Relaxed structures: GeMo3C3Sn

Hydrostatic pressure was applied to GeMo3C3Sn. The atoms and the lattice relaxed at each pressure.

GeMo3C3Sn (P3m1), at 5 GPa, relaxed in PBE (VASP):
{"group": "P3m1", "cell": {"a": 3.462, "c": 11.676}, "sites": [["C", "1a", 0, 0, 0.953], ["C", "1b", "1/3", "2/3", 0.2411], ["C", "1c", "2/3", "1/3", 0.747], ["Ge", "1a", 0, 0, 0.5398], ["Mo", "1a", 0, 0, 0.7643], ["Mo", "1b", "1/3", "2/3", 0.4084], ["Mo", "1c", "2/3", "1/3", 0.9335], ["Sn", "1a", 0, 0, 0.1648]]}

GeMo3C3Sn (P3m1), at 10 GPa, relaxed in PBE (VASP):
{"group": "P3m1", "cell": {"a": 3.432, "c": 11.518}, "sites": [["C", "1a", 0, 0, 0.956], ["C", "1b", "1/3", "2/3", 0.2386], ["C", "1c", "2/3", "1/3", 0.7456], ["Ge", "1a", 0, 0, 0.5409], ["Mo", "1a", 0, 0, 0.7647], ["Mo", "1b", "1/3", "2/3", 0.4078], ["Mo", "1c", "2/3", "1/3", 0.935], ["Sn", "1a", 0, 0, 0.1634]]}

GeMo3C3Sn (P3m1), at 20 GPa, relaxed in PBE (VASP):
{"group": "P3m1", "cell": {"a": 3.379, "c": 11.304}, "sites": [["C", "1a", 0, 0, 0.9595], ["C", "1b", "1/3", "2/3", 0.2359], ["C", "1c", "2/3", "1/3", 0.7424], ["Ge", "1a", 0, 0, 0.5427], ["Mo", "1a", 0, 0, 0.7651], ["Mo", "1b", "1/3", "2/3", 0.4071], ["Mo", "1c", "2/3", "1/3", 0.9367], ["Sn", "1a", 0, 0, 0.1625]]}
